Computed properties of Pb3Hg5Se8 (P3m1)

Pb3Hg5Se8 was derived from Pb3Cd5S8 (P3m1; itself made from CdS by substitution) by replacing Cd by Hg, then replacing S by Se.

How was it computed?
Structure relaxed by r2SCAN in the program VASP. Also run on that structure: the hybrid HSE06 (VASP). Relaxed separately: PBEsol (VASP).

Computing times, on virtual CPUs of a shared Intel Xeon server
Method | k-points | One run
r2SCAN (VASP) | 8×8×1 | not given
r2SCAN (GPAW) | 8×8×1 | 35 min on 8 CPUs
PBEsol (VASP) | 8×8×1 | not given
HSE06 (VASP) | 4×4×1 | not given
One run is the wall time to compute the 16-atom cell from scratch, at fixed geometry with those k-points, plus any analysis of its bands, orbitals and charges, which differs between methods.

A machine-learned potential finds that this structure, once disturbed, distorts and gains at least 35 meV per atom. Spin-orbit coupling is left out of the properties listed below, though the crystal holds Hg and Pb.

Where are the atoms?
data_Pb3Hg5Se8
_symmetry_space_group_name_H-M 'P3m1'
_symmetry_Int_Tables_number 156
_cell_length_a 4.394
_cell_length_b 4.394
_cell_length_c 31.611
_cell_angle_alpha 90
_cell_angle_beta 90
_cell_angle_gamma 120
loop_
_atom_site_label
_atom_site_fract_x
_atom_site_fract_y
_atom_site_fract_z
Se1 0.3333 0.6667 0.217
Se2 0 0 0.1043
Se3 0.3333 0.6667 0.4427
Se4 0 0 0.3298
Se5 0.3333 0.6667 0.7315
Se6 0 0 0.5857
Se7 0.3333 0.6667 0.9907
Se8 0 0 0.845
Hg1 0.3333 0.6667 0.1295
Hg2 0 0 0.0172
Hg3 0.3333 0.6667 0.3549
Hg4 0 0 0.2423
Hg5 0 0 0.7578
Pb1 0.3333 0.6667 0.6305
Pb2 0 0 0.4862
Pb3 0.3333 0.6667 0.8889

What does the calculation predict?
Property | r2SCAN | HSE06 | PBEsol
Band gap (eV) | 0.09 | 0.50 | 0.00
Formation energy (eV/atom) | −0.308 | n/a | −0.220
Volume per atom (Å³) | 33.03 | n/a | 32.15

The r2SCAN gap is so narrow that the bands may be crossed or inverted.

What is known of its stability?
At 0 K, the machine-learned potential PET-OMAD-S finds a vibration that is very soft or unstable.